Relaxed structures: K4Na2Al2As3P

One point defect at a time was put into K4Na2Al2As3P: Na vacancy; As-on-Al antisite. The perfect cell has 24 atoms. Its lattice was held, and the atoms relaxed.

K4Na2Al2As3P (P1), relaxed in PBE:
24
Lattice="3.3843 -7.5062 3.2354 -3.3912 -7.5093 -3.2354 6.7755 0.0031 -6.4709" pbc="T T T"
Al 3.392 -7.517 -8.062
K 5.025 -12.364 -6.471
P 4.698 -8.837 -6.472
As 2.002 -6.08 -6.47
K 5.143 -4.894 -6.47
Na -0.016 -7.529 -4.865
Al 3.392 -7.52 -4.88
Na 6.759 -7.526 -4.865
K 1.752 -12.403 -3.235
K 5.142 -10.12 -3.235
As 2.031 -8.944 -3.235
As 8.807 -8.941 -3.235
As -2.03 -6.105 -3.236
As 4.745 -6.102 -3.236
K 1.64 -4.857 -3.236
K 5.073 -2.639 -3.236
Na -0.016 -7.529 -1.606
Al 3.392 -7.517 -1.592
Na 6.759 -7.526 -1.606
K 1.682 -10.148 0
P 4.698 -8.837 -0.001
As 2.002 -6.08 0.001
K 1.758 -2.614 0.001
Al 3.392 -7.52 1.591

A neutral Na vacancy in K4Na2Al2As3P (P1), 24-atom cell, relaxed in PBE:
23
Lattice="3.3843 -7.5062 3.2354 -3.3912 -7.5093 -3.2354 6.7755 0.0031 -6.4709" pbc="T T T"
Al 3.337 -7.523 -8.061
K 5.284 -5.01 -6.616
K 4.926 -12.383 -6.476
P 4.619 -8.834 -6.467
As 1.98 -6.068 -6.46
Na 6.747 -7.54 -5.003
Al 3.387 -7.5 -4.879
Na -0.012 -7.516 -4.772
As 8.794 -8.968 -3.26
As 4.777 -6.094 -3.258
K 4.953 -2.65 -3.263
K 1.837 -12.4 -3.239
K 5.221 -10.14 -3.204
As 2.077 -8.896 -3.223
As -2.093 -6.124 -3.239
K 1.511 -4.979 -3.09
Al 3.457 -7.513 -1.589
Na 6.766 -7.532 -1.618
K 1.549 -10.003 -0.113
P 4.731 -8.86 0.008
As 2.078 -6.094 0.007
K 1.911 -2.431 0.182
Al 3.402 -7.56 1.588

A neutral As-on-Al antisite in K4Na2Al2As3P (P1), 24-atom cell, relaxed in PBE:
24
Lattice="3.3843 -7.5062 3.2354 -3.3912 -7.5093 -3.2354 6.7755 0.0031 -6.4709" pbc="T T T"
Al 3.386 -7.511 -8.131
P 4.721 -8.852 -6.572
As 1.962 -6.018 -6.597
K 5.014 -12.329 -6.544
K 5.129 -4.896 -6.46
Na 0.01 -7.529 -4.865
As 3.385 -7.513 -4.896
Na 6.749 -7.521 -4.858
As -2.025 -6.103 -3.253
K 1.769 -12.399 -3.171
K 5.109 -10.114 -3.244
As 8.803 -8.962 -3.246
K 1.661 -4.855 -3.242
K 5.091 -2.638 -3.209
As 1.974 -9.009 -3.108
As 4.793 -6.052 -3.126
Na 6.76 -7.554 -1.606
Na -0.016 -7.507 -1.604
Al 3.388 -7.527 -1.546
K 1.793 -2.622 -0.052
P 4.707 -8.854 0.014
As 2.001 -6.08 0.013
K 1.662 -10.173 0.062
Al 3.394 -7.529 1.591
